Relaxed structures: YbCoIn5

In YbCoIn5, every Co atom was replaced by Fe, Ni or Cu. Each began in the structure of YbCoIn5, and the atoms and the lattice relaxed within its symmetry.

YbCoIn5 (P4/mmm), relaxed in PBEsol (VASP):
{"group": "P4/mmm", "cell": {"a": 4.498, "c": 7.391}, "sites": [["Co", "1b", 0, 0, 0.5], ["In", "1c", 0.5, 0.5, 0], ["In", "4i", 0, 0.5, 0.3046], ["Yb", "1a", 0, 0, 0]]}

YbNiIn5 (P4/mmm), relaxed in r2SCAN (VASP):
{"group": "P4/mmm", "cell": {"a": 4.576, "c": 7.403}, "sites": [["In", "1c", 0.5, 0.5, 0], ["In", "4i", 0, 0.5, 0.3023], ["Ni", "1b", 0, 0, 0.5], ["Yb", "1a", 0, 0, 0]]}

YbCuIn5 (P4/mmm), relaxed in r2SCAN (VASP):
{"group": "P4/mmm", "cell": {"a": 4.689, "c": 7.338}, "sites": [["Cu", "1b", 0, 0, 0.5], ["In", "1c", 0.5, 0.5, 0], ["In", "4i", 0, 0.5, 0.2965], ["Yb", "1a", 0, 0, 0]]}
